Relaxed structures: Nb3Mo4

One point defect at a time was put into Nb3Mo4: Nb vacancy (site 2 of 3); Mo vacancy (next to 7 Mo and 7 Nb). The perfect cell has 28 atoms. Its lattice was held, and the atoms relaxed.

Nb3Mo4 (R3m), relaxed in r2SCAN+SOC:
{"group": "R3m", "cell": {"a": 4.53, "c": 19.534}, "sites": [["Mo", "3a", 0, 0, 0.1416], ["Mo", "3a", 0, 0, 0.2839], ["Mo", "3a", 0, 0, 0.4253], ["Mo", "3a", 0, 0, 0.7139], ["Nb", "3a", 0, 0, 0.5714], ["Nb", "3a", 0, 0, 0.8522], ["Nb", "3a", 0, 0, 0.9999]]}

A neutral Nb vacancy (site 2 of 3) in Nb3Mo4 (R3m), 28-atom cell, relaxed in r2SCAN:
{"group": "R3m", "cell": {"a": 9.06, "c": 19.527}, "sites": [["Mo", "3a", 0, 0, 0.2833], ["Mo", "3a", 0, 0, 0.5754], ["Mo", "3a", 0, 0, 0.7158], ["Mo", "3a", 0, 0, 0.8551], ["Mo", "9b", 0.0036, 0.5018, 0.8583], ["Mo", "9b", 0.1677, 0.3354, 0.6197], ["Mo", "9b", 0.168, 0.336, 0.9077], ["Mo", "9b", 0.1681, 0.3362, 0.0492], ["Nb", "3a", 0, 0, 0.4299], ["Nb", "3a", 0, 0, 0.9998], ["Nb", "9b", 0.167, 0.334, 0.3339], ["Nb", "9b", 0.1671, 0.3342, 0.4813], ["Nb", "9b", 0.1735, 0.3471, 0.7633]]}

A neutral Nb vacancy (site 2 of 3) in Nb3Mo4 (R3m), 28-atom cell, relaxed in PBEsol:
{"group": "R3m", "cell": {"a": 8.998, "c": 19.343}, "sites": [["Mo", "3a", 0, 0, 0.2833], ["Mo", "3a", 0, 0, 0.5751], ["Mo", "3a", 0, 0, 0.7158], ["Mo", "3a", 0, 0, 0.8556], ["Mo", "9b", 0.0033, 0.5016, 0.8583], ["Mo", "9b", 0.1677, 0.3354, 0.6198], ["Mo", "9b", 0.1678, 0.3357, 0.9077], ["Mo", "9b", 0.168, 0.3361, 0.0492], ["Nb", "3a", 0, 0, 0], ["Nb", "3a", 0, 0, 0.4298], ["Nb", "9b", 0.167, 0.3341, 0.3338], ["Nb", "9b", 0.1671, 0.3341, 0.481], ["Nb", "9b", 0.1732, 0.3463, 0.7635]]}

A neutral Nb vacancy (site 2 of 3) in Nb3Mo4 (R3m), 28-atom cell, relaxed in r2SCAN+SOC:
{"group": "R3m", "cell": {"a": 9.06, "c": 19.534}, "sites": [["Mo", "3a", 0, 0, 0.2833], ["Mo", "3a", 0, 0, 0.5754], ["Mo", "3a", 0, 0, 0.7158], ["Mo", "3a", 0, 0, 0.8551], ["Mo", "9b", 0.0036, 0.5018, 0.8583], ["Mo", "9b", 0.1677, 0.3354, 0.6197], ["Mo", "9b", 0.1679, 0.3359, 0.9077], ["Mo", "9b", 0.1681, 0.3362, 0.0492], ["Nb", "3a", 0, 0, 0.4299], ["Nb", "3a", 0, 0, 0.9999], ["Nb", "9b", 0.167, 0.334, 0.3339], ["Nb", "9b", 0.1671, 0.3342, 0.4813], ["Nb", "9b", 0.1735, 0.347, 0.7633]]}

A neutral Mo vacancy (next to 7 Mo and 7 Nb) in Nb3Mo4 (R3m), 28-atom cell, relaxed in r2SCAN:
{"group": "R3m", "cell": {"a": 9.06, "c": 19.527}, "sites": [["Mo", "3a", 0, 0, 0.2176], ["Mo", "3a", 0, 0, 0.3586], ["Mo", "3a", 0, 0, 0.7853], ["Mo", "9b", 0.0016, 0.5008, 0.358], ["Mo", "9b", 0.1667, 0.3334, 0.1194], ["Mo", "9b", 0.1668, 0.3335, 0.4084], ["Mo", "9b", 0.1673, 0.3347, 0.549], ["Nb", "3a", 0, 0, 0.4997], ["Nb", "3a", 0, 0, 0.6475], ["Nb", "3a", 0, 0, 0.9287], ["Nb", "9b", 0.0004, 0.5002, 0.9287], ["Nb", "9b", 0.0016, 0.5008, 0.6481], ["Nb", "9b", 0.1679, 0.3359, 0.8333]]}

A neutral Mo vacancy (next to 7 Mo and 7 Nb) in Nb3Mo4 (R3m), 28-atom cell, relaxed in PBEsol:
{"group": "R3m", "cell": {"a": 8.998, "c": 19.343}, "sites": [["Mo", "3a", 0, 0, 0.2855], ["Mo", "3a", 0, 0, 0.7172], ["Mo", "3a", 0, 0, 0.8586], ["Mo", "9b", 0.0003, 0.5001, 0.2862], ["Mo", "9b", 0.0011, 0.5005, 0.858], ["Mo", "9b", 0.1667, 0.3334, 0.9082], ["Mo", "9b", 0.1673, 0.3346, 0.049], ["Nb", "3a", 0, 0, 0.1473], ["Nb", "3a", 0, 0, 0.4292], ["Nb", "3a", 0, 0, 0.9996], ["Nb", "9b", 0.0004, 0.5002, 0.429], ["Nb", "9b", 0.0014, 0.5007, 0.1478], ["Nb", "9b", 0.1678, 0.3357, 0.3333]]}

A neutral Mo vacancy (next to 7 Mo and 7 Nb) in Nb3Mo4 (R3m), 28-atom cell, relaxed in r2SCAN+SOC:
{"group": "R3m", "cell": {"a": 9.06, "c": 19.534}, "sites": [["Mo", "3a", 0, 0, 0.2176], ["Mo", "3a", 0, 0, 0.3586], ["Mo", "3a", 0, 0, 0.7853], ["Mo", "9b", 0.0016, 0.5008, 0.358], ["Mo", "9b", 0.1667, 0.3333, 0.1194], ["Mo", "9b", 0.1667, 0.3335, 0.4084], ["Mo", "9b", 0.1673, 0.3347, 0.549], ["Nb", "3a", 0, 0, 0.4997], ["Nb", "3a", 0, 0, 0.6475], ["Nb", "3a", 0, 0, 0.9287], ["Nb", "9b", 0.0004, 0.5002, 0.9288], ["Nb", "9b", 0.0016, 0.5008, 0.6481], ["Nb", "9b", 0.1679, 0.3358, 0.8333]]}
